Relaxed structures: CaHfPt2

Films of CaHfPt2 with (010) faces were cut to different thicknesses. Each has the bulk's composition, and bare surfaces. Indices refer to the conventional cell of the ordered crystal (Amm2). The in-plane lattice was held at the bulk's, and all atoms relaxed.

CaHfPt2 (Amm2), relaxed in LDA (GPAW):
{"group": "Amm2", "cell": {"a": 4.444, "b": 3.394, "c": 10.065}, "sites": [["Ca", "2b", 0.5, 0, 0.1421], ["Hf", "2a", 0, 0, 0.8652], ["Pt", "2a", 0, 0, 0.5837], ["Pt", "2b", 0.5, 0, 0.4091]]}

The (010) surface of CaHfPt2 (Amm2), 5.1 Å film, relaxed in LDA (GPAW):
12
Lattice="10.0647 0 0 0 4.4442 0 0 0 16.3803" pbc="T T F"
Pt 9.219 0 6.376
Ca 3.482 2.222 6.432
Pt 0.787 2.222 6.581
Hf 6.663 0 6.78
Hf 1.265 0 8.19
Pt 4.176 0 8.19
Pt 5.95 2.222 8.19
Ca 8.696 2.222 8.19
Hf 6.663 0 9.601
Pt 0.787 2.222 9.799
Ca 3.482 2.222 9.948
Pt 9.219 0 10.004

The (010) surface of CaHfPt2 (Amm2), 6.8 Å film, relaxed in LDA (GPAW):
16
Lattice="10.0647 0 0 0 4.4442 0 0 0 18.0705" pbc="T T F"
Ca 3.469 2.222 6.175
Pt 9.232 0 6.567
Hf 6.681 0 6.789
Pt 0.789 2.222 6.835
Pt 4.146 0 7.845
Pt 5.888 2.222 7.972
Hf 1.431 0 8.152
Ca 8.621 2.222 8.375
Ca 3.589 2.222 9.695
Hf 6.463 0 9.918
Pt 0.856 2.222 10.098
Pt 9.179 0 10.225
Pt 5.822 2.222 11.236
Hf 1.649 0 11.282
Pt 4.2 0 11.503
Ca 8.502 2.222 11.895

The (010) surface of CaHfPt2 (Amm2), 8.5 Å film, relaxed in LDA (GPAW):
20
Lattice="10.0647 0 0 0 4.4442 0 0 0 19.7606" pbc="T T F"
Ca 3.515 2.222 6.318
Pt 9.202 0 6.475
Pt 0.814 2.222 6.656
Hf 6.623 0 6.86
Pt 4.155 0 8.037
Hf 1.366 0 8.113
Pt 5.934 2.222 8.159
Ca 8.667 2.222 8.188
Hf 6.354 0 9.88
Pt 9.269 0 9.88
Pt 0.911 2.222 9.88
Ca 3.558 2.222 9.88
Hf 1.366 0 11.647
Pt 5.934 2.222 11.602
Ca 8.667 2.222 11.573
Pt 4.155 0 11.724
Hf 6.623 0 12.901
Pt 0.814 2.222 13.105
Pt 9.202 0 13.286
Ca 3.515 2.222 13.443

The (010) surface of CaHfPt2 (Amm2), 10.1 Å film, relaxed in LDA (GPAW):
24
Lattice="10.0647 0 0 0 4.4442 0 0 0 21.4508" pbc="T T F"
Ca 3.514 2.222 6.248
Pt 9.276 0 6.541
Hf 6.701 0 6.812
Pt 0.844 2.222 6.848
Pt 4.166 0 7.948
Pt 5.911 2.222 8.026
Hf 1.395 0 8.235
Ca 8.632 2.222 8.282
Ca 3.567 2.222 9.747
Hf 6.343 0 9.867
Pt 9.157 0 9.98
Pt 0.881 2.222 9.993
Pt 4.125 0 11.471
Pt 5.913 2.222 11.458
Hf 1.311 0 11.583
Ca 8.599 2.222 11.704
Hf 6.427 0 13.216
Ca 3.6 2.222 13.169
Pt 0.879 2.222 13.424
Pt 9.198 0 13.503
Hf 1.669 0 14.638
Pt 5.877 2.222 14.603
Pt 4.244 0 14.91
Ca 8.546 2.222 15.203
